Computed properties of In3Y2SbTe6 (Cm)

This crystal was modelled from InBiTe2 (R3m) by replacing Bi by Y, then replacing 33.3% of the Y by Sb in an ordered pattern.

Method
PBEsol: plane-wave DFT (our DFT code), gave the structure
HSE06: hybrid DFT (VASP), relaxed for itself
PET-OMAD-S: machine-learned potential, relaxed for itself

Computing times, on virtual CPUs of a shared AMD EPYC server
Method | k-points | One run
PBEsol (our DFT code) | 4×4×3 | 68 s on 1 CPU
r2SCAN (our DFT code) | 4×4×3 | 78 s on 1 CPU
mTASK (VASP) | 4×4×3 | not given
HSE06 (VASP) | 2×2×2 | not given
N12-SX (VASP) | 2×2×2 | not given
PET-OMAD-S | n/a | under 1 s on 1 CPU
One run is the wall time to compute the 12-atom cell from scratch, at fixed geometry with those k-points, plus any analysis of its bands, orbitals and charges, which differs between methods. Semilocal runs correct the energies, forces and stresses of HSE06 (VASP) and N12-SX (VASP) for a coarse k-mesh, and a single run's time leaves them out.

Spin-orbit coupling is left out of the properties listed below, though the crystal holds Sb and Te. The HSE06 k-mesh is coarse, which can put its gap about 0.1 eV off.

Structure
The crystal is monoclinic (Cm). Its primitive cell in fractional coordinates:
a, b, c = 7.473, 7.467, 8.424 Å; α, β, γ = 72.76°, 98.52°, 119.98°
In 0.3351 0.8364 0.4886
In 0.6649 0.5013 0.4886
In 0 0.1726 0.4927
Te 0.6706 0.7427 0.781
Te 0 0.4052 0.7818
Te 0.3294 0.0722 0.781
Te 0 0.5896 0.224
Te 0.3353 0.2605 0.2243
Te 0.6647 0.9252 0.2243
Sb 0 0.0013 0.9939
Y 0.334 0.6657 0.0035
Y 0.666 0.3317 0.0035

Properties
Property | PBEsol | HSE06 | PET-OMAD-S
Band gap (eV) | 0.20 | 0.82 | n/a
Formation energy (eV/atom) | −0.658 | −0.814 | −0.657
Volume per atom (Å³) | 32.41 | 34.66 | 32.50
Bulk modulus (GPa) | 32 | n/a | 28
Harmonic-mean electron mass (m_e) | n/a | 0.326 | n/a
Harmonic-mean hole mass (m_e) | n/a | 0.28 | n/a

Stability
At 0 K, PBEsol finds no imaginary vibration at the zone centre. Its PBEsol energy of mixing from InYTe2 and InSbTe2 in the R3m structure is +10 meV/atom.